Relaxed structures: ZrN

The crystal structure of ZrN was changed from NiAs type to C2/m or wurtzite. The composition was held, and the atoms and the lattice relaxed within each structure's symmetry.

ZrN (P63/mmc), started as wurtzite, relaxed in PBEsol (VASP):
{"group": "P6_3/mmc", "cell": {"a": 3.75, "c": 4.551}, "sites": [["N", "2c", "1/3", "2/3", 0.25], ["Zr", "2d", "1/3", "2/3", 0.75]]}
